Relaxed structures: TiNbCN

One point defect at a time was put into TiNbCN: C vacancy (next to 2 Nb and 4 Ti); N vacancy (next to 2 Nb and 4 Ti). The perfect cell has 32 atoms. Its lattice was held, and the atoms relaxed.

A neutral C vacancy (next to 2 Nb and 4 Ti) in TiNbCN (I-4m2), 32-atom cell, relaxed in PBEsol (VASP):
{"group": "I-42m", "cell": {"a": 6.138, "c": 17.395}, "sites": [["C", "2a", 0, 0, 0], ["C", "4d", 0, 0.5, 0.25], ["C", "8i", 0.249, 0.249, 0.376], ["N", "4c", 0, 0.5, 0], ["N", "4e", 0, 0, 0.2507], ["N", "8i", 0.2495, 0.2495, 0.6246], ["Nb", "4e", 0, 0, 0.1239], ["Nb", "4e", 0, 0, 0.3728], ["Nb", "8h", 0, 0.5, 0.1261], ["Ti", "8i", 0.2419, 0.2419, 0.9987], ["Ti", "8i", 0.2498, 0.2498, 0.252]]}

A neutral N vacancy (next to 2 Nb and 4 Ti) in TiNbCN (I-4m2), 32-atom cell, relaxed in PBEsol (VASP):
{"group": "I-42m", "cell": {"a": 6.138, "c": 17.395}, "sites": [["C", "4c", 0, 0.5, 0], ["C", "4e", 0, 0, 0.251], ["C", "8i", 0.2494, 0.2494, 0.6248], ["N", "2a", 0, 0, 0], ["N", "4d", 0, 0.5, 0.25], ["N", "8i", 0.2498, 0.2498, 0.3744], ["Nb", "4e", 0, 0, 0.1286], ["Nb", "4e", 0, 0, 0.3706], ["Nb", "8h", 0, 0.5, 0.1201], ["Ti", "8i", 0.2391, 0.2391, 0.0008], ["Ti", "8i", 0.2499, 0.2499, 0.7478]]}
